Relaxed structures from a DFT study of interstitial As in Nb2O5 (C2/c)

They can include metastable forms and reference structures, such as a clean host or a free molecule. Learned potentials proposed many of the starting structures, and made any amorphous part.

A periodic cell (AsNb20O50, charge +5), relaxed in DD-RSH-CAM:
71
Lattice="6.3972 -7.3394 0.0298 -7.8231 -2.4465 5.3619 -4.9713 -7.3394 -5.4214" pbc="T T T"
O 1.054 -14.076 -4.087
Nb -0.75 -13.577 -4.108
Nb -3.529 -6.143 -4.054
Nb -3.567 -11.105 -3.999
O -1.707 -15.044 -3.445
O -1.7 -10.189 -3.348
O 2.188 -11.98 -2.811
O -4.22 -9.526 -2.751
O -7.059 -10.056 -2.624
O -0.798 -7.644 -2.545
O -0.612 -12.729 -2.324
O -3.206 -11.881 -2.046
O 3.137 -9.481 -2.02
O -3.263 -7.02 -2.017
Nb -1.49 -10.74 -1.473
Nb -7.973 -8.815 -1.498
Nb -4.239 -13.396 -1.363
Nb 2.158 -10.967 -1.359
O 0.318 -10.35 -1.367
O 0.309 -5.483 -1.353
O -6.006 -12.801 -1.335
Nb -4.27 -8.505 -1.326
O -6.13 -7.673 -1.335
Nb -1.489 -6.137 -1.324
Nb 2.06 -6.12 -1.273
O -2.076 -14.281 -0.779
O -8.86 -11.923 -0.713
As -6.787 -6.099 -0.73
O -2.468 -9.403 -0.636
O 3.953 -6.986 -0.598
O -2.561 -4.601 -0.645
O -5.216 -5.378 -0.305
O -4.71 -14.908 -0.109
O -1.342 -12.061 -0.058
O -4.962 -9.968 -0.1
O 1.43 -7.61 -0.108
O 1.457 -2.728 -0.046
O -7.876 -9.543 0.103
O -1.526 -2.193 0.088
O -7.882 -14.39 0.162
O -1.499 -7.069 0.167
O -3.867 -12.521 0.679
O -10.354 -10.125 0.672
O -3.966 -7.637 0.714
O 2.446 -5.235 0.747
O -4.027 -2.816 0.668
O -6.792 -6.656 1.022
Nb -2.132 -3.634 1.206
O -6.76 -11.62 1.311
Nb -8.56 -10.996 1.303
O -0.388 -4.336 1.326
Nb -5.001 -10.976 1.368
O -0.401 -9.189 1.383
Nb -2.177 -8.553 1.411
Nb 1.384 -8.616 1.352
Nb -8.723 -6.116 1.412
Nb -4.796 -6.147 1.559
O -9.558 -7.668 2.046
O -3.22 -5.195 1.957
O -3.171 -10.103 2.067
O -5.655 -9.535 2.608
O 0.812 -7.095 2.636
O -5.713 -4.639 2.591
O -2.232 -7.556 2.874
O -8.547 -5.155 2.851
O -4.755 -6.998 3.322
O -4.689 -2.145 3.383
Nb -2.884 -10.918 4.003
O -1.108 -10.356 4.102
Nb -2.827 -6.079 4.128
Nb -5.752 -3.751 4.119

A periodic cell (AsNb20O50, charge +4, net moment 1 μB), relaxed in DD-RSH-CAM:
71
Lattice="6.3972 -7.3394 0.0298 -7.8231 -2.4465 5.3619 -4.9713 -7.3394 -5.4214" pbc="T T T"
As -4.587 -8.567 -4.667
Nb -0.725 -13.497 -4.074
O -5.259 -6.976 -4.08
Nb -3.502 -11.26 -3.913
Nb -3.418 -5.844 -3.917
O -1.733 -14.975 -3.384
O -1.773 -10.12 -3.351
O -4.362 -9.275 -3.05
O 2.053 -11.96 -2.784
O -0.77 -12.474 -2.648
O -7.183 -10.017 -2.588
O -0.823 -7.555 -2.603
O -3.29 -11.815 -2.047
O 3.127 -9.478 -2.01
O -3.282 -6.949 -1.956
O -6.063 -12.833 -1.358
Nb -1.417 -10.888 -1.402
Nb -7.862 -8.512 -1.374
Nb 2.16 -6.092 -1.398
Nb -4.265 -13.448 -1.333
Nb 2.158 -10.92 -1.257
O 0.364 -10.308 -1.314
Nb -4.245 -8.412 -1.265
O -6.051 -7.912 -1.32
Nb -1.409 -6.041 -1.313
O 0.37 -5.457 -1.337
O -2.461 -14.324 -0.717
O -8.934 -11.918 -0.704
O -2.467 -9.415 -0.734
O 3.92 -6.981 -0.69
O -2.391 -4.484 -0.68
O -4.945 -10.053 -0.218
O -4.938 -14.905 -0.137
O 1.462 -7.584 -0.134
O -4.884 -5.093 -0.091
O -7.855 -14.468 0.069
O -1.48 -11.926 0.058
O -8.096 -9.53 0.076
O -1.469 -7.054 0.135
O 1.343 -2.603 0.093
O -1.187 -1.95 0.34
O -3.956 -12.531 0.645
O -3.981 -7.656 0.611
O -3.857 -2.704 0.633
O 2.442 -5.253 0.676
O -10.723 -10.162 0.765
Nb -8.495 -6.008 1.243
O -6.795 -11.62 1.316
Nb -8.547 -11.047 1.34
Nb -4.962 -11.006 1.268
Nb -2.115 -8.579 1.306
Nb 1.452 -8.522 1.345
O -6.743 -6.72 1.279
Nb -4.956 -6.132 1.344
O -0.347 -9.188 1.379
O -0.339 -4.309 1.401
Nb -2.177 -3.674 1.37
O -3.196 -10.079 1.927
O -9.549 -7.61 1.976
O -3.153 -5.168 2.041
O -5.655 -9.521 2.505
O -5.691 -4.596 2.521
O 0.771 -7.027 2.576
O -8.537 -5.083 2.74
O -2.208 -7.588 2.788
O -4.68 -6.989 3.329
O -4.681 -2.094 3.317
Nb -2.977 -10.906 3.88
Nb -2.854 -6.146 4.007
Nb -5.499 -3.647 3.964
O -7.416 -3.099 4.366

A periodic cell (AsNb20O50, charge +3), relaxed in DD-RSH-CAM:
71
Lattice="6.3972 -7.3394 0.0298 -7.8231 -2.4465 5.3619 -4.9713 -7.3394 -5.4214" pbc="T T T"
As -4.837 -8.78 -4.777
Nb -0.716 -13.42 -4.024
Nb -3.428 -6.02 -3.97
O 1.095 -13.868 -3.947
Nb -3.496 -11.265 -3.82
O -1.685 -14.99 -3.382
O -1.739 -10.118 -3.327
O 2.218 -11.885 -2.757
O -4.18 -9.613 -2.684
O -0.79 -12.432 -2.562
O -7.125 -10.022 -2.648
O -0.752 -7.578 -2.583
O -3.239 -11.919 -1.989
O 3.173 -9.438 -1.984
O -3.217 -6.999 -2.011
O -6.036 -12.829 -1.358
Nb -7.787 -8.52 -1.374
O -5.999 -7.917 -1.352
Nb -1.42 -6.066 -1.359
Nb 2.154 -6.093 -1.354
O 0.374 -5.475 -1.354
Nb -4.255 -13.494 -1.298
Nb -1.383 -10.923 -1.33
O 0.382 -10.321 -1.275
Nb -4.199 -8.508 -1.272
Nb 2.146 -11.032 -1.221
O -2.423 -14.361 -0.681
O -8.927 -11.919 -0.726
O 3.998 -7.016 -0.661
O -2.422 -4.564 -0.662
O -2.41 -9.428 -0.62
O -4.913 -14.953 -0.145
O -4.942 -10.036 -0.104
O 1.509 -7.596 -0.113
O -4.913 -5.15 -0.1
O -1.377 -2.215 0.045
O -7.911 -14.391 0.08
O -1.447 -11.958 0.117
O -7.897 -9.555 0.054
O -1.428 -7.048 0.138
O 1.345 -2.659 0.106
O -3.96 -12.557 0.667
O -10.393 -10.088 0.683
O -3.936 -7.661 0.685
O 2.439 -5.248 0.69
O -3.878 -2.751 0.678
O -6.814 -11.674 1.284
Nb -5.05 -11.08 1.295
Nb -8.613 -11.032 1.332
Nb -2.049 -8.53 1.293
O -6.74 -6.784 1.307
Nb -8.516 -6.093 1.264
O -0.305 -9.175 1.406
Nb 1.515 -8.53 1.379
Nb -4.968 -6.196 1.365
O -0.327 -4.301 1.393
Nb -2.202 -3.736 1.357
O -3.095 -10.106 2.011
O -9.55 -7.631 2.004
O -3.165 -5.214 2.045
O -5.609 -9.568 2.57
O 0.801 -7.052 2.59
O -5.663 -4.635 2.558
O -8.538 -5.129 2.736
O -2.172 -7.595 2.819
O -4.674 -7.016 3.343
O -4.645 -2.127 3.339
Nb -3.057 -10.91 3.755
Nb -2.84 -6.137 4.003
Nb -5.503 -3.651 3.994
O -7.503 -3.165 4.277

A periodic cell (AsNb20O50, charge +2, net moment 1 μB), relaxed in DD-RSH-CAM:
71
Lattice="6.3972 -7.3394 0.0298 -7.8231 -2.4465 5.3619 -4.9713 -7.3394 -5.4214" pbc="T T T"
Nb -0.734 -13.804 -4.281
O -5.343 -6.897 -4.084
Nb -3.452 -11.094 -4.049
Nb -3.497 -6.238 -4.044
As 0.532 -11.316 -3.614
O -1.738 -15.088 -3.367
O -1.721 -10.101 -3.412
O 2.023 -12.023 -2.889
O -0.598 -12.456 -2.818
O -4.192 -9.564 -2.833
O -7.128 -10.083 -2.642
O -0.767 -7.599 -2.582
O -3.112 -11.917 -2.061
O 3.134 -9.544 -2.014
O -3.238 -7.022 -2.037
O 0.407 -10.499 -1.424
Nb -7.853 -8.566 -1.419
Nb -4.271 -8.555 -1.39
O -6.051 -7.953 -1.402
Nb -1.472 -6.131 -1.357
O 0.323 -5.49 -1.373
Nb -4.26 -13.504 -1.26
O -6.115 -12.845 -1.327
Nb -1.568 -11.032 -1.334
Nb 2.107 -6.08 -1.318
Nb 2.204 -10.903 -1.087
O -2.403 -14.383 -0.68
O -8.82 -11.97 -0.718
O -2.399 -9.477 -0.686
O 3.992 -7.096 -0.668
O -2.475 -4.601 -0.685
O -4.838 -10.042 -0.168
O -4.958 -15.009 -0.107
O 1.476 -7.621 -0.064
O -4.934 -5.231 -0.122
O 1.5 -2.769 -0.098
O -7.732 -14.547 0.115
O -1.473 -12.02 0.121
O -7.915 -9.52 0.062
O -1.462 -7.09 0.121
O -1.474 -2.259 0.088
O -3.969 -12.593 0.642
O -10.335 -10.171 0.618
O -3.99 -2.817 0.641
O -3.941 -7.708 0.661
O 2.487 -5.286 0.653
O -6.694 -11.38 1.243
Nb -8.57 -10.978 1.285
Nb -4.886 -10.98 1.335
O -0.391 -9.262 1.315
Nb -2.187 -8.609 1.312
O -6.781 -6.838 1.31
Nb -8.558 -6.237 1.254
Nb -4.983 -6.217 1.334
Nb -2.063 -3.75 1.342
Nb 1.332 -8.559 1.434
O -0.309 -4.362 1.381
O -3.124 -10.15 2.029
O -9.613 -7.691 1.96
O -3.142 -5.27 2.018
O -5.581 -9.545 2.604
O 0.749 -7.14 2.62
O -5.632 -4.712 2.552
O -2.17 -7.632 2.789
O -8.576 -5.217 2.751
O -4.662 -2.193 3.34
O -4.674 -7.064 3.366
Nb -2.855 -6.068 3.884
Nb -2.775 -11.123 3.956
Nb -5.621 -3.729 4.02
O -7.435 -3.113 4.022

A periodic cell (AsNb20O50, charge +1), relaxed in DD-RSH-CAM:
71
Lattice="6.3972 -7.3394 0.0298 -7.8231 -2.4465 5.3619 -4.9713 -7.3394 -5.4214" pbc="T T T"
O 1.09 -14.044 -4.069
Nb -3.52 -6.118 -4.059
Nb -0.707 -13.436 -4.046
Nb -3.593 -11.024 -4.036
O -1.742 -14.951 -3.405
O -1.752 -10.157 -3.369
O 2.201 -11.942 -2.806
O -4.196 -9.587 -2.798
O -7.157 -10.012 -2.68
O -0.758 -12.468 -2.563
O -0.828 -7.641 -2.579
O -3.24 -6.959 -2.076
O -3.253 -11.928 -2.018
O 3.139 -9.447 -2.003
Nb -7.889 -8.443 -1.557
O -5.931 -7.871 -1.643
Nb -4.266 -13.44 -1.386
O -6.057 -12.808 -1.376
Nb -1.488 -10.977 -1.36
Nb -4.225 -8.443 -1.411
Nb -1.437 -6.065 -1.378
O 0.362 -5.485 -1.362
Nb 2.111 -10.99 -1.314
O 0.319 -10.366 -1.348
Nb 2.18 -6.035 -1.224
O -2.458 -14.346 -0.703
O -8.918 -11.992 -0.711
O -2.543 -9.491 -0.657
O -2.45 -4.556 -0.715
O 3.978 -6.977 -0.608
O -4.931 -5.118 -0.151
O -4.908 -14.907 -0.134
O -8.006 -9.827 -0.101
O 1.45 -7.573 -0.057
O 1.423 -2.693 -0.072
O -7.857 -14.401 0.091
O -1.508 -11.94 0.116
O -5.288 -9.836 0.074
O -1.526 -7.078 0.072
O -1.479 -2.165 0.091
O -4.027 -7.616 0.648
O -3.978 -2.756 0.638
O -3.979 -12.497 0.668
O -10.374 -10.122 0.674
As -6.756 -8.839 0.685
O 2.447 -5.202 0.712
Nb -8.626 -11.117 1.338
O -0.415 -9.192 1.317
Nb -2.208 -8.581 1.306
Nb -8.571 -6.056 1.323
O -0.395 -4.337 1.325
Nb -2.161 -3.657 1.284
O -6.748 -11.673 1.398
Nb 1.384 -8.609 1.364
O -6.737 -6.513 1.407
Nb -4.887 -6.028 1.378
Nb -4.963 -11.134 1.508
O -9.493 -7.642 1.945
O -3.183 -10.103 2.01
O -3.171 -5.181 2.007
O 0.717 -7.085 2.576
O -5.628 -4.553 2.582
O -5.573 -9.587 2.744
O -2.222 -7.58 2.77
O -8.625 -5.093 2.792
O -4.714 -2.093 3.34
O -4.673 -6.998 3.362
Nb -2.879 -6.096 4.029
Nb -2.847 -10.905 4.052
O -1.067 -10.337 4.077
Nb -5.65 -3.615 4.071

A periodic cell (AsNb20O50, net moment 1 μB), relaxed in DD-RSH-CAM:
71
Lattice="6.3972 -7.3394 0.0298 -7.8231 -2.4465 5.3619 -4.9713 -7.3394 -5.4214" pbc="T T T"
Nb -0.704 -13.422 -4.106
Nb -3.571 -11.076 -4.055
O -5.326 -6.762 -4.11
Nb -3.537 -6.152 -4.077
O -1.676 -14.992 -3.396
O -1.735 -10.111 -3.368
O -4.27 -9.529 -2.883
O 2.191 -12 -2.817
O -7.149 -10.053 -2.658
O -0.745 -12.468 -2.627
O -0.771 -7.598 -2.616
O -3.257 -11.862 -2.052
O -3.276 -7.021 -2.079
O 3.149 -9.485 -1.997
Nb -1.481 -10.892 -1.483
O -6.04 -12.836 -1.415
Nb 2.179 -10.99 -1.357
O 0.372 -10.382 -1.41
Nb -7.85 -8.569 -1.393
Nb -4.275 -8.526 -1.429
O -6.082 -7.921 -1.395
Nb -1.442 -6.085 -1.426
Nb 2.153 -6.096 -1.361
Nb -4.224 -13.403 -1.341
O 0.341 -5.476 -1.344
O -2.548 -9.418 -0.792
O -2.457 -14.401 -0.689
O -8.801 -11.926 -0.693
O 3.972 -7.015 -0.689
O -2.451 -4.579 -0.731
O -4.93 -14.945 -0.152
O -4.968 -10.056 -0.173
O 1.555 -7.598 -0.14
O -4.939 -5.131 -0.092
O 1.477 -2.706 -0.075
O -1.538 -12.101 -0.006
O -1.537 -7.075 0.043
O -1.446 -2.201 0.047
O -7.851 -14.416 0.058
O -7.849 -9.542 0.085
O -3.977 -12.576 0.636
O -10.35 -10.119 0.612
O -4.011 -7.683 0.635
O -3.891 -2.777 0.632
O 2.447 -5.215 0.689
As -0.667 -10.626 1.107
Nb -2.217 -8.536 1.239
Nb -8.576 -6.198 1.248
O -6.762 -11.663 1.347
Nb -8.506 -11.057 1.281
Nb -4.923 -11.005 1.314
O -6.762 -6.749 1.321
Nb -4.953 -6.168 1.348
O -0.372 -4.335 1.301
Nb -2.183 -3.7 1.293
O -0.246 -8.78 1.387
Nb 1.628 -8.5 1.375
O -3.341 -10.113 2.031
O -9.56 -7.692 1.956
O -3.136 -5.239 1.986
O -5.74 -9.526 2.551
O 0.884 -7.004 2.604
O -8.599 -5.125 2.674
O -5.554 -4.749 2.696
O -2.226 -7.649 2.809
O -4.655 -7.049 3.344
O -4.64 -2.146 3.346
Nb -2.879 -10.977 3.988
O -1.035 -10.419 3.963
Nb -2.844 -6.124 3.971
Nb -5.62 -3.665 4.111

A periodic cell (AsNb20O50, charge -1), relaxed in DD-RSH-CAM:
71
Lattice="6.3972 -7.3394 0.0298 -7.8231 -2.4465 5.3619 -4.9713 -7.3394 -5.4214" pbc="T T T"
Nb -0.71 -13.429 -4.087
O -5.33 -6.758 -4.104
Nb -3.537 -6.137 -4.083
Nb -3.56 -11.069 -4.039
O -1.676 -14.999 -3.396
O -1.743 -10.085 -3.379
O -4.279 -9.521 -2.885
O 2.236 -12.022 -2.833
O -7.16 -10.055 -2.66
O -0.751 -12.482 -2.604
O -0.759 -7.604 -2.612
O -3.265 -7.028 -2.072
O -3.265 -11.842 -2.029
O 3.149 -9.466 -2.004
O 0.452 -10.371 -1.583
O -6.032 -12.846 -1.414
Nb 2.184 -10.977 -1.372
Nb -1.432 -10.879 -1.447
Nb -7.85 -8.562 -1.399
Nb -4.27 -8.526 -1.424
O -6.085 -7.916 -1.389
Nb -1.446 -6.094 -1.416
Nb 2.155 -6.096 -1.354
Nb -4.2 -13.387 -1.341
O 0.343 -5.487 -1.333
O -2.564 -9.398 -0.79
O -2.469 -14.412 -0.691
O -8.806 -11.93 -0.707
O 3.97 -7.009 -0.68
O -2.428 -4.585 -0.726
O -4.935 -14.953 -0.168
O -4.962 -10.054 -0.17
O 1.548 -7.61 -0.147
O -4.947 -5.131 -0.11
O 1.483 -2.715 -0.07
O -1.587 -12.143 0.016
O -7.857 -14.411 0.07
O -7.853 -9.542 0.071
O -1.538 -7.079 0.051
O -1.459 -2.188 0.063
O -10.339 -10.122 0.612
O -4.023 -7.68 0.638
O -3.9 -2.783 0.613
O -3.999 -12.581 0.666
O 2.445 -5.219 0.703
As -0.676 -10.639 0.978
Nb -2.213 -8.573 1.239
O -6.76 -11.65 1.308
Nb -8.523 -11.055 1.279
Nb -4.938 -11.008 1.319
O -6.756 -6.748 1.339
Nb -8.569 -6.18 1.279
Nb -4.948 -6.16 1.339
O -0.37 -4.319 1.311
Nb -2.185 -3.699 1.285
O -0.258 -8.74 1.442
Nb 1.59 -8.508 1.378
O -9.542 -7.711 1.942
O -3.33 -10.116 2.045
O -3.138 -5.239 1.978
O -5.736 -9.52 2.549
O 0.908 -6.965 2.592
O -5.556 -4.74 2.686
O -2.252 -7.65 2.817
O -8.635 -5.178 2.751
O -4.65 -2.143 3.34
O -4.673 -7.044 3.354
Nb -2.868 -10.974 3.99
Nb -2.832 -6.145 3.967
O -7.435 -3.085 3.976
Nb -5.614 -3.669 4.1

A periodic cell (AsNb20O50, charge +2, net moment 1 μB), relaxed in DD-RSH-CAM:
71
Lattice="6.3972 -7.3394 0.0298 -7.8231 -2.4465 5.3619 -4.9713 -7.3394 -5.4214" pbc="T T T"
O 1.093 -13.876 -3.962
Nb -0.716 -13.419 -4.043
Nb -3.438 -6.012 -3.974
Nb -3.396 -11.249 -3.818
O -1.696 -14.982 -3.396
O -1.704 -10.082 -3.336
O 2.228 -11.905 -2.733
O -7.155 -9.996 -2.661
O -4.155 -9.616 -2.679
O -0.796 -12.429 -2.583
O -0.739 -7.566 -2.568
O 3.164 -9.437 -1.994
O -3.212 -7.006 -1.988
O -3.195 -11.934 -1.879
O -6.04 -12.821 -1.353
Nb -7.79 -8.54 -1.399
O -6.001 -7.915 -1.364
Nb -1.429 -6.058 -1.354
Nb 2.144 -6.089 -1.352
O 0.363 -5.466 -1.352
Nb -4.238 -13.468 -1.322
Nb -1.423 -10.949 -1.311
O 0.373 -10.34 -1.299
Nb -4.207 -8.51 -1.268
Nb 2.126 -11.002 -1.213
O -2.421 -14.364 -0.679
O -8.931 -11.918 -0.73
O 3.993 -7.016 -0.674
O -2.405 -9.432 -0.614
O -2.421 -4.563 -0.641
O -4.905 -14.918 -0.116
O -4.936 -10.036 -0.105
O 1.496 -7.592 -0.12
O -4.914 -5.153 -0.1
O -7.891 -9.553 0.048
O 1.307 -2.635 0.034
O -1.413 -2.212 0.04
O -7.903 -14.393 0.068
O -1.427 -7.043 0.15
O -1.414 -11.953 0.151
As 0.119 -1.482 0.636
O -3.954 -12.552 0.693
O -10.395 -10.075 0.695
O -3.935 -7.664 0.685
O 2.46 -5.267 0.657
O -3.93 -2.742 0.657
O -6.807 -11.675 1.28
Nb -5.043 -11.083 1.299
Nb -8.6 -11.008 1.339
Nb -2.044 -8.524 1.293
O -6.734 -6.781 1.324
Nb -8.51 -6.112 1.273
Nb -2.132 -3.77 1.347
O -0.311 -9.179 1.397
Nb 1.524 -8.548 1.365
Nb -4.947 -6.183 1.369
O -0.386 -4.288 1.439
O -3.1 -10.107 2.007
O -9.54 -7.637 2.02
O -3.18 -5.243 2.052
O -5.614 -9.567 2.567
O 0.797 -7.059 2.593
O -5.674 -4.626 2.554
O -8.541 -5.131 2.739
O -2.167 -7.603 2.825
O -4.679 -7.023 3.347
O -4.67 -2.125 3.352
Nb -3.051 -10.906 3.755
Nb -2.834 -6.122 3.992
Nb -5.521 -3.665 4.004
O -7.533 -3.134 4.273
